Relaxed structures: NiCu7

Biaxial strain was applied to NiCu7 in the (001) plane. Positive strain is tensile. The atoms and the rest of the lattice relaxed, so that the only stress is the imposed one.

NiCu7 (Fm-3m), -1% biaxial strain in the (001) plane, relaxed in PBEsol (VASP):
{"group": "I4/mmm", "cell": {"a": 4.971, "c": 7.2}, "sites": [["Cu", "2a", 0, 0, 0], ["Cu", "4c", 0, 0.5, 0], ["Cu", "8f", 0.25, 0.25, 0.25], ["Ni", "2b", 0, 0, 0.5]]}

NiCu7 (Fm-3m), +1% biaxial strain in the (001) plane, relaxed in PBEsol (VASP):
{"group": "I4/mmm", "cell": {"a": 5.072, "c": 7.0}, "sites": [["Cu", "2a", 0, 0, 0], ["Cu", "4c", 0, 0.5, 0], ["Cu", "8f", 0.25, 0.25, 0.25], ["Ni", "2b", 0, 0, 0.5]]}

NiCu7 (Fm-3m), +2% biaxial strain in the (001) plane, relaxed in PBEsol (VASP):
{"group": "I4/mmm", "cell": {"a": 5.122, "c": 6.899}, "sites": [["Cu", "2a", 0, 0, 0], ["Cu", "4c", 0, 0.5, 0], ["Cu", "8f", 0.25, 0.25, 0.25], ["Ni", "2b", 0, 0, 0.5]]}

NiCu7 (Fm-3m), +2% biaxial strain in the (001) plane, other dimensions held, relaxed in PBEsol (VASP):
{"group": "I4/mmm", "cell": {"a": 5.122, "c": 7.102}, "sites": [["Cu", "2a", 0, 0, 0], ["Cu", "4c", 0, 0.5, 0], ["Cu", "8f", 0.25, 0.25, 0.25], ["Ni", "2b", 0, 0, 0.5]]}
